Relaxed structures: In2SbBi

In In2SbBi, every Bi atom was replaced by P or As. Each began in the structure of In2SbBi, and the atoms and the lattice relaxed within its symmetry.

In2SbBi (P-4m2), relaxed in r2SCAN+D3(BJ) (VASP):
{"group": "P-4m2", "cell": {"a": 4.689, "c": 6.611}, "sites": [["Bi", "1a", 0, 0, 0], ["In", "2g", 0, 0.5, 0.2569], ["Sb", "1c", 0.5, 0.5, 0.5]]}

In2SbP (P-4m2), relaxed in r2SCAN+D3(BJ) (VASP):
{"group": "P-4m2", "cell": {"a": 4.38, "c": 6.206}, "sites": [["In", "2g", 0, 0.5, 0.2251], ["P", "1a", 0, 0, 0], ["Sb", "1c", 0.5, 0.5, 0.5]]}

In2SbAs (P-4m2), relaxed in LDA (VASP):
{"group": "P-4m2", "cell": {"a": 4.425, "c": 6.236}, "sites": [["As", "1a", 0, 0, 0], ["In", "2g", 0, 0.5, 0.2332], ["Sb", "1c", 0.5, 0.5, 0.5]]}

In2SbAs (P-4m2), relaxed in r2SCAN+D3(BJ) (VASP):
{"group": "P-4m2", "cell": {"a": 4.459, "c": 6.3}, "sites": [["As", "1a", 0, 0, 0], ["In", "2g", 0, 0.5, 0.233], ["Sb", "1c", 0.5, 0.5, 0.5]]}
